Relaxed structures: RuNiSi4

Hydrostatic pressure was applied to RuNiSi4. The atoms and the lattice relaxed at each pressure.

RuNiSi4 (R-3m), at 1.5 GPa, relaxed in PBEsol (VASP):
{"group": "R-3m", "cell": {"a": 3.85, "c": 19.324}, "sites": [["Ni", "3a", 0, 0, 0], ["Ru", "3b", 0, 0, 0.5], ["Si", "6c", 0, 0, 0.12], ["Si", "6c", 0, 0, 0.3738]]}

RuNiSi4 (R-3m), at 4.5 GPa, relaxed in PBEsol (VASP):
{"group": "R-3m", "cell": {"a": 3.824, "c": 19.256}, "sites": [["Ni", "3a", 0, 0, 0], ["Ru", "3b", 0, 0, 0.5], ["Si", "6c", 0, 0, 0.1196], ["Si", "6c", 0, 0, 0.3739]]}
